Relaxed structures: Sc2Pb

In Sc2Pb, a fraction x of the Sc atoms was replaced by Mn. Every composition used one cell of 6 atoms with 4 of these sites, and the atoms and the lattice relaxed.

Sc2Pb (P63/mmc), relaxed in PBEsol (our DFT code):
{"group": "P6_3/mmc", "cell": {"a": 5.052, "c": 6.155}, "sites": [["Pb", "2d", "1/3", "2/3", 0.75], ["Sc", "2a", 0, 0, 0], ["Sc", "2c", "1/3", "2/3", 0.25]]}

Sc2Pb (P63/mmc), relaxed in vdW-DF (SIESTA):
{"group": "P6_3/mmc", "cell": {"a": 5.205, "c": 6.314}, "sites": [["Pb", "2d", "1/3", "2/3", 0.75], ["Sc", "2a", 0, 0, 0], ["Sc", "2c", "1/3", "2/3", 0.25]]}

Sc3MnPb2 (P-3m1), spin-polarized, relaxed in r2SCAN (our DFT code):
{"group": "P-3m1", "cell": {"a": 5.048, "c": 6.084}, "sites": [["Mn", "1a", 0, 0, 0], ["Pb", "2d", "1/3", "2/3", 0.7246], ["Sc", "1b", 0, 0, 0.5], ["Sc", "2d", "1/3", "2/3", 0.2143]]}

Sc3MnPb2 (P-3m1), spin-polarized, relaxed in HSE06 (our DFT code):
{"group": "P-3m1", "cell": {"a": 5.073, "c": 6.115}, "sites": [["Mn", "1a", 0, 0, 0], ["Pb", "2d", "1/3", "2/3", 0.7276], ["Sc", "1b", 0, 0, 0.5], ["Sc", "2d", "1/3", "2/3", 0.222]]}

ScMnPb (P63/mmc), spin-polarized, relaxed in HSE06 (our DFT code) (doubtful):
{"group": "P6_3/mmc", "cell": {"a": 4.854, "c": 6.438}, "sites": [["Mn", "2c", "1/3", "2/3", 0.25], ["Pb", "2d", "1/3", "2/3", 0.75], ["Sc", "2a", 0, 0, 0]]}

ScMnPb (P63/mmc), spin-polarized, relaxed in vdW-DF (SIESTA):
{"group": "P6_3/mmc", "cell": {"a": 4.845, "c": 6.362}, "sites": [["Mn", "2c", "1/3", "2/3", 0.25], ["Pb", "2d", "1/3", "2/3", 0.75], ["Sc", "2a", 0, 0, 0]]}

Mn2Pb (P63/mmc), spin-polarized, relaxed in PBEsol (our DFT code):
{"group": "P6_3/mmc", "cell": {"a": 4.538, "c": 5.501}, "sites": [["Mn", "2a", 0, 0, 0], ["Mn", "2c", "1/3", "2/3", 0.25], ["Pb", "2d", "1/3", "2/3", 0.75]]}

Mn2Pb (P63/mmc), spin-polarized, relaxed in r2SCAN (our DFT code) (doubtful):
{"group": "P6_3/mmc", "cell": {"a": 4.797, "c": 5.77}, "sites": [["Mn", "2a", 0, 0, 0], ["Mn", "2c", "1/3", "2/3", 0.25], ["Pb", "2d", "1/3", "2/3", 0.75]]}

Mn2Pb (P63/mmc), spin-polarized, relaxed in HSE06 (our DFT code) (doubtful):
{"group": "P6_3/mmc", "cell": {"a": 4.97, "c": 6.03}, "sites": [["Mn", "2a", 0, 0, 0], ["Mn", "2c", "1/3", "2/3", 0.25], ["Pb", "2d", "1/3", "2/3", 0.75]]}
